Relaxed structures: CeAgCd2

Films of CeAgCd2 with (110) faces were cut to different thicknesses. Each has the bulk's composition, and bare surfaces. The in-plane lattice was held at the bulk's, and all atoms relaxed.

The (110) surface of CeAgCd2 (Fm-3m), 5.0 Å film, spin-polarized, relaxed in PBEsol:
8
Lattice="4.9992 0 0 0 7.07 0 0 0 15.4996" pbc="T T F"
Cd 0 1.537 6.166
Cd 0 5.533 6.166
Ce 2.5 3.535 6.678
Ag 2.5 0 6.898
Ag 0 3.535 8.601
Ce 0 0 8.821
Cd 2.5 1.998 9.333
Cd 2.5 5.072 9.333
